Relaxed structures: BaZrO3

One point defect at a time was put into BaZrO3: O vacancy (site 1 of 2); Zr vacancy; Ba vacancy. The perfect cell has 30 atoms. Its lattice was held, and the atoms relaxed.

A neutral O vacancy (site 1 of 2) in BaZrO3 (I4/mcm), 30-atom cell, relaxed in PBE (VASP):
{"group": "I422", "cell": {"a": 5.99, "c": 25.417}, "sites": [["Ba", "4c", 0, 0.5, 0], ["Ba", "8f", 0, 0.5, 0.1667], ["O", "2a", 0, 0, 0], ["O", "4e", 0, 0, 0.1664], ["O", "4e", 0, 0, 0.3332], ["O", "8j", 0.2488, 0.2512, 0.25], ["O", "16k", 0.2485, 0.2494, 0.5831], ["Zr", "4e", 0, 0, 0.0828], ["Zr", "4e", 0, 0, 0.2493], ["Zr", "4e", 0, 0, 0.4151]]}

A neutral Ba vacancy in BaZrO3 (I4/mcm), 30-atom cell, spin-polarized, relaxed in PBE (VASP):
{"group": "I-42m", "cell": {"a": 5.99, "c": 25.417}, "sites": [["Ba", "2a", 0, 0, 0], ["Ba", "4e", 0, 0, 0.1665], ["Ba", "4e", 0, 0, 0.3367], ["O", "4c", 0, 0.5, 0], ["O", "8h", 0, 0.5, 0.167], ["O", "8i", 0.243, 0.243, 0.9131], ["O", "8i", 0.243, 0.243, 0.0869], ["O", "8i", 0.2499, 0.2499, 0.25], ["Zr", "4d", 0, 0.5, 0.25], ["Zr", "8h", 0, 0.5, 0.0809]]}
